Computed properties of Bi2RuTiO6 (P4/mmm)

This crystal was modelled from Bi2RuFeO6 (P2/m; itself made from BiFeO3 by substitution) by replacing Fe by Ti.

We optimised the atoms and lattice with plane-wave PBEsol in VASP, keeping the symmetry. We then ran r2SCAN (VASP) on the result. For comparison we relaxed it with the machine-learned potential SevenNet-0.

Computing times, on virtual CPUs of a shared server
Method | k-points | One run
PBEsol (VASP) | 9×6×6 | 4.3 min on 2 CPUs
r2SCAN (VASP) | 9×6×6 | 7.3 min on 6 CPUs
SevenNet-0 | n/a | under 1 s on 1 CPU
One run is the wall time to compute the 10-atom cell from scratch, at fixed geometry with those k-points, plus any analysis of its bands, orbitals and charges, which differs between methods.

A machine-learned potential finds that this structure, once disturbed, distorts and gains at least 156 meV per atom. The density of states is a broadened average over interpolated bands, and can be 20% or more from the value at the Fermi level itself. PBEsol often misses the gap of magnetic compounds like this one. The spins were started parallel, and another order may lie lower.

Method | Formation energy (eV/atom) | Spin moment per atom (μB) | Volume per atom (Å³) | Density of states at E_F (states/eV per atom)
PBEsol | −1.506 | 0.05 | 12.02 | 0.47
SevenNet-0 | n/a | n/a | 12.52 | n/a
r2SCAN | n/a | 0.05 | n/a | 0.37

It has no band gap in PBEsol, and the states at the Fermi level are mainly Ru d and Bi p.

At 0 K, SevenNet-0 finds it unstable, with imaginary vibration at the zone centre (down to 222i cm⁻¹).

The crystal is tetragonal (P4/mmm). Its primitive cell in POSCAR format:
Bi2RuTiO6
1.0
3.9539 0 0.0192
0 5.5144 0
-0.0268 0 5.5143
O Ti Ru Bi
6 1 1 2
Direct
0 0 0.5
0.5 0.2525 0.7525
0.5 0.7475 0.7525
0 0.5 0
0.5 0.7475 0.2475
0.5 0.2525 0.2475
0.5 0.5 0
0.5 0 0.5
0 0 0
0 0.5 0.5